Relaxed structures: MgAcGeBr

Hydrostatic pressure was applied to MgAcGeBr. The atoms and the lattice relaxed at each pressure.

MgAcGeBr (R-3m), relaxed in r2SCAN+D3(BJ):
{"group": "R-3m", "cell": {"a": 4.553, "c": 40.99}, "sites": [["Ac", "6c", 0, 0, 0.0863], ["Br", "6c", 0, 0, 0.2019], ["Ge", "6c", 0, 0, 0.3782], ["Mg", "6c", 0, 0, 0.311]]}

MgAcGeBr (R-3m), relaxed in rVV10:
{"group": "R-3m", "cell": {"a": 4.61, "c": 40.592}, "sites": [["Ac", "6c", 0, 0, 0.088], ["Br", "6c", 0, 0, 0.1998], ["Ge", "6c", 0, 0, 0.3792], ["Mg", "6c", 0, 0, 0.3102]]}

MgAcGeBr (R-3m), relaxed in r2SCAN+D3(BJ)-ATM:
{"group": "R-3m", "cell": {"a": 4.556, "c": 41.131}, "sites": [["Ac", "6c", 0, 0, 0.0861], ["Br", "6c", 0, 0, 0.2023], ["Ge", "6c", 0, 0, 0.3781], ["Mg", "6c", 0, 0, 0.311]]}

MgAcGeBr (R-3m), relaxed in HSE06+D3(BJ):
{"group": "R-3m", "cell": {"a": 4.511, "c": 40.046}, "sites": [["Ac", "6c", 0, 0, 0.0875], ["Br", "6c", 0, 0, 0.2005], ["Ge", "6c", 0, 0, 0.3788], ["Mg", "6c", 0, 0, 0.3106]]}

MgAcGeBr (R-3m), at 0.5 GPa, relaxed in r2SCAN+D3(BJ):
{"group": "R-3m", "cell": {"a": 4.541, "c": 40.472}, "sites": [["Ac", "6c", 0, 0, 0.0872], ["Br", "6c", 0, 0, 0.2007], ["Ge", "6c", 0, 0, 0.3786], ["Mg", "6c", 0, 0, 0.3108]]}

MgAcGeBr (R-3m), at 0.5 GPa, relaxed in rVV10:
{"group": "R-3m", "cell": {"a": 4.597, "c": 40.18}, "sites": [["Ac", "6c", 0, 0, 0.0886], ["Br", "6c", 0, 0, 0.199], ["Ge", "6c", 0, 0, 0.3795], ["Mg", "6c", 0, 0, 0.3101]]}

MgAcGeBr (R-3m), at 0.5 GPa, relaxed in r2SCAN+D3(BJ)-ATM:
{"group": "R-3m", "cell": {"a": 4.545, "c": 40.586}, "sites": [["Ac", "6c", 0, 0, 0.087], ["Br", "6c", 0, 0, 0.201], ["Ge", "6c", 0, 0, 0.3785], ["Mg", "6c", 0, 0, 0.3108]]}

MgAcGeBr (R-3m), at 0.5 GPa, relaxed in HSE06+D3(BJ):
{"group": "R-3m", "cell": {"a": 4.5, "c": 39.626}, "sites": [["Ac", "6c", 0, 0, 0.0882], ["Br", "6c", 0, 0, 0.1996], ["Ge", "6c", 0, 0, 0.3791], ["Mg", "6c", 0, 0, 0.3104]]}

MgAcGeBr (R-3m), at 1 GPa, relaxed in r2SCAN+D3(BJ):
{"group": "R-3m", "cell": {"a": 4.53, "c": 40.063}, "sites": [["Ac", "6c", 0, 0, 0.0878], ["Br", "6c", 0, 0, 0.1999], ["Ge", "6c", 0, 0, 0.379], ["Mg", "6c", 0, 0, 0.3106]]}

MgAcGeBr (R-3m), at 1 GPa, relaxed in rVV10:
{"group": "R-3m", "cell": {"a": 4.586, "c": 39.812}, "sites": [["Ac", "6c", 0, 0, 0.0892], ["Br", "6c", 0, 0, 0.1983], ["Ge", "6c", 0, 0, 0.3797], ["Mg", "6c", 0, 0, 0.3099]]}

MgAcGeBr (R-3m), at 1 GPa, relaxed in r2SCAN+D3(BJ)-ATM:
{"group": "R-3m", "cell": {"a": 4.534, "c": 40.16}, "sites": [["Ac", "6c", 0, 0, 0.0877], ["Br", "6c", 0, 0, 0.2001], ["Ge", "6c", 0, 0, 0.3789], ["Mg", "6c", 0, 0, 0.3106]]}

MgAcGeBr (R-3m), at 1 GPa, relaxed in HSE06+D3(BJ):
{"group": "R-3m", "cell": {"a": 4.49, "c": 39.268}, "sites": [["Ac", "6c", 0, 0, 0.0887], ["Br", "6c", 0, 0, 0.1989], ["Ge", "6c", 0, 0, 0.3794], ["Mg", "6c", 0, 0, 0.3102]]}

MgAcGeBr (R-3m), at 1.5 GPa, relaxed in r2SCAN+D3(BJ):
{"group": "R-3m", "cell": {"a": 4.52, "c": 39.711}, "sites": [["Ac", "6c", 0, 0, 0.0884], ["Br", "6c", 0, 0, 0.1991], ["Ge", "6c", 0, 0, 0.3792], ["Mg", "6c", 0, 0, 0.3104]]}

MgAcGeBr (R-3m), at 1.5 GPa, relaxed in rVV10:
{"group": "R-3m", "cell": {"a": 4.575, "c": 39.494}, "sites": [["Ac", "6c", 0, 0, 0.0896], ["Br", "6c", 0, 0, 0.1977], ["Ge", "6c", 0, 0, 0.3799], ["Mg", "6c", 0, 0, 0.3098]]}

MgAcGeBr (R-3m), at 1.5 GPa, relaxed in r2SCAN+D3(BJ)-ATM:
{"group": "R-3m", "cell": {"a": 4.523, "c": 39.801}, "sites": [["Ac", "6c", 0, 0, 0.0883], ["Br", "6c", 0, 0, 0.1993], ["Ge", "6c", 0, 0, 0.3792], ["Mg", "6c", 0, 0, 0.3105]]}

MgAcGeBr (R-3m), at 1.5 GPa, relaxed in HSE06+D3(BJ):
{"group": "R-3m", "cell": {"a": 4.481, "c": 38.95}, "sites": [["Ac", "6c", 0, 0, 0.0892], ["Br", "6c", 0, 0, 0.1983], ["Ge", "6c", 0, 0, 0.3797], ["Mg", "6c", 0, 0, 0.3101]]}
